Relaxed structures: Pd4Ni2Ge2Si

One point defect at a time was put into Pd4Ni2Ge2Si: Si vacancy; Pd-on-Si antisite. The perfect cell has 36 atoms. Its lattice was held, and the atoms relaxed.

Pd4Ni2Ge2Si (Amm2), relaxed in r2SCAN+rVV10:
{"group": "Amm2", "cell": {"a": 3.503, "b": 10.839, "c": 6.389}, "sites": [["Ge", "4e", 0.5, 0.1706, 0.5072], ["Ni", "4e", 0.5, 0.1246, 0.8739], ["Pd", "2a", 0, 0, 0.6138], ["Pd", "2b", 0.5, 0, 0.2524], ["Pd", "4d", 0, 0.2009, 0.1912], ["Si", "2a", 0, 0, 0.9892]]}

A neutral Si vacancy in Pd4Ni2Ge2Si (Amm2), 36-atom cell, relaxed in r2SCAN:
{"group": "Amm2", "cell": {"a": 10.878, "b": 7.035, "c": 12.818}, "sites": [["Ge", "8f", 0.1658, 0.2494, 0.4968], ["Ge", "8f", 0.3267, 0.2491, 0.7468], ["Ni", "8f", 0.1237, 0.2477, 0.3124], ["Ni", "8f", 0.375, 0.2474, 0.5628], ["Pd", "2a", 0, 0, 0.4353], ["Pd", "2a", 0, 0, 0.9401], ["Pd", "2b", 0.5, 0, 0.1924], ["Pd", "2b", 0.5, 0, 0.6933], ["Pd", "4c", 0.196, 0, 0.6528], ["Pd", "4c", 0.2068, 0, 0.1541], ["Pd", "4c", 0.2963, 0, 0.4055], ["Pd", "4c", 0.2992, 0, 0.9083], ["Pd", "4d", 0, 0.2274, 0.1297], ["Pd", "4e", 0.5, 0.249, 0.3728], ["Si", "2a", 0, 0, 0.7516], ["Si", "2b", 0.5, 0, 0.0056], ["Si", "2b", 0.5, 0, 0.5049]]}

A neutral Si vacancy in Pd4Ni2Ge2Si (Amm2), 36-atom cell, relaxed in PBEsol:
{"group": "Amm2", "cell": {"a": 10.858, "b": 6.962, "c": 12.766}, "sites": [["Ge", "8f", 0.1654, 0.2493, 0.4973], ["Ge", "8f", 0.3267, 0.2481, 0.7472], ["Ni", "8f", 0.1229, 0.2419, 0.3122], ["Ni", "8f", 0.3743, 0.247, 0.563], ["Pd", "2a", 0, 0, 0.4398], ["Pd", "2a", 0, 0, 0.9391], ["Pd", "2b", 0.5, 0, 0.1932], ["Pd", "2b", 0.5, 0, 0.6932], ["Pd", "4c", 0.1948, 0, 0.6522], ["Pd", "4c", 0.208, 0, 0.1529], ["Pd", "4c", 0.2974, 0, 0.4044], ["Pd", "4c", 0.2977, 0, 0.907], ["Pd", "4d", 0, 0.2234, 0.1303], ["Pd", "4e", 0.5, 0.2489, 0.8727], ["Si", "2a", 0, 0, 0.7511], ["Si", "2b", 0.5, 0, 0.006], ["Si", "2b", 0.5, 0, 0.5042]]}

A neutral Si vacancy in Pd4Ni2Ge2Si (Amm2), 36-atom cell, relaxed in r2SCAN+rVV10:
{"group": "Amm2", "cell": {"a": 10.839, "b": 7.005, "c": 12.778}, "sites": [["Ge", "8f", 0.1657, 0.2493, 0.4969], ["Ge", "8f", 0.3267, 0.2485, 0.7469], ["Ni", "8f", 0.1233, 0.2456, 0.3123], ["Ni", "8f", 0.3748, 0.2473, 0.5629], ["Pd", "2a", 0, 0, 0.4363], ["Pd", "2a", 0, 0, 0.94], ["Pd", "2b", 0.5, 0, 0.1931], ["Pd", "2b", 0.5, 0, 0.6936], ["Pd", "4c", 0.1957, 0, 0.6522], ["Pd", "4c", 0.2074, 0, 0.1539], ["Pd", "4c", 0.2965, 0, 0.4048], ["Pd", "4c", 0.2986, 0, 0.9077], ["Pd", "4d", 0, 0.2256, 0.13], ["Pd", "4e", 0.5, 0.2496, 0.3729], ["Si", "2a", 0, 0, 0.7516], ["Si", "2b", 0.5, 0, 0.006], ["Si", "2b", 0.5, 0, 0.5049]]}

A neutral Pd-on-Si antisite in Pd4Ni2Ge2Si (Amm2), 36-atom cell, relaxed in r2SCAN:
{"group": "Amm2", "cell": {"a": 10.878, "b": 7.035, "c": 12.818}, "sites": [["Ge", "8f", 0.1696, 0.2407, 0.9955], ["Ge", "8f", 0.3313, 0.2467, 0.7422], ["Ni", "8f", 0.1369, 0.2173, 0.8127], ["Ni", "8f", 0.3767, 0.2482, 0.5597], ["Pd", "2a", 0, 0, 0.2899], ["Pd", "2a", 0, 0, 0.4852], ["Pd", "2a", 0, 0, 0.9419], ["Pd", "2b", 0.5, 0, 0.1887], ["Pd", "2b", 0.5, 0, 0.6908], ["Pd", "4c", 0.1994, 0, 0.6437], ["Pd", "4c", 0.2084, 0, 0.1546], ["Pd", "4c", 0.2916, 0, 0.403], ["Pd", "4c", 0.3082, 0, 0.9053], ["Pd", "4d", 0, 0.2263, 0.1294], ["Pd", "4e", 0.5, 0.2397, 0.37], ["Si", "2a", 0, 0, 0.7457], ["Si", "2b", 0.5, 0, 0.0024], ["Si", "2b", 0.5, 0, 0.5031]]}

A neutral Pd-on-Si antisite in Pd4Ni2Ge2Si (Amm2), 36-atom cell, relaxed in PBEsol:
{"group": "Amm2", "cell": {"a": 10.858, "b": 6.962, "c": 12.766}, "sites": [["Ge", "8f", 0.169, 0.2391, 0.9956], ["Ge", "8f", 0.3319, 0.2456, 0.7427], ["Ni", "8f", 0.137, 0.2167, 0.8121], ["Ni", "8f", 0.3759, 0.2483, 0.5598], ["Pd", "2a", 0, 0, 0.2926], ["Pd", "2a", 0, 0, 0.4879], ["Pd", "2a", 0, 0, 0.9406], ["Pd", "2b", 0.5, 0, 0.1889], ["Pd", "2b", 0.5, 0, 0.6911], ["Pd", "4c", 0.1991, 0, 0.6423], ["Pd", "4c", 0.2086, 0, 0.1562], ["Pd", "4c", 0.2909, 0, 0.4021], ["Pd", "4c", 0.3087, 0, 0.9043], ["Pd", "4d", 0, 0.2209, 0.1297], ["Pd", "4e", 0.5, 0.2389, 0.3702], ["Si", "2a", 0, 0, 0.7431], ["Si", "2b", 0.5, 0, 0.0022], ["Si", "2b", 0.5, 0, 0.5032]]}

A neutral Pd-on-Si antisite in Pd4Ni2Ge2Si (Amm2), 36-atom cell, relaxed in r2SCAN+rVV10:
{"group": "Amm2", "cell": {"a": 10.839, "b": 7.005, "c": 12.778}, "sites": [["Ge", "8f", 0.1694, 0.2403, 0.9954], ["Ge", "8f", 0.3314, 0.2462, 0.7423], ["Ni", "8f", 0.1368, 0.2176, 0.8125], ["Ni", "8f", 0.3764, 0.2482, 0.5597], ["Pd", "2a", 0, 0, 0.2913], ["Pd", "2a", 0, 0, 0.4867], ["Pd", "2a", 0, 0, 0.9417], ["Pd", "2b", 0.5, 0, 0.189], ["Pd", "2b", 0.5, 0, 0.691], ["Pd", "4c", 0.1994, 0, 0.6433], ["Pd", "4c", 0.2086, 0, 0.1549], ["Pd", "4c", 0.2911, 0, 0.4023], ["Pd", "4c", 0.3082, 0, 0.9048], ["Pd", "4d", 0, 0.2242, 0.1297], ["Pd", "4e", 0.5, 0.2396, 0.3701], ["Si", "2a", 0, 0, 0.7451], ["Si", "2b", 0.5, 0, 0.0024], ["Si", "2b", 0.5, 0, 0.5031]]}
